Relaxed structures: InP

One point defect at a time was put into InP: P vacancy; In-on-P antisite; In vacancy. The perfect cell has 32 atoms. Its lattice was held, and the atoms relaxed.

A neutral In-on-P antisite in InP (F-43m), 32-atom cell, spin-polarized, relaxed in PBE (GPAW):
{"group": "I-43m", "cell": {"a": 11.894}, "sites": [["In", "2a", 0, 0, 0], ["In", "8c", 0.1334, 0.1334, 0.1334], ["In", "24g", 0.1233, 0.1233, 0.6255], ["P", "6b", 0, 0, 0.5], ["P", "24g", 0.0001, 0.2529, 0.7471]]}

A neutral In vacancy in InP (F-43m), 32-atom cell, spin-polarized, relaxed in PBE (GPAW):
{"group": "I-43m", "cell": {"a": 11.894}, "sites": [["In", "6b", 0, 0, 0.5], ["In", "24g", 0.0019, 0.2466, 0.7534], ["P", "8c", 0.118, 0.118, 0.882], ["P", "24g", 0.1255, 0.3743, 0.6257]]}
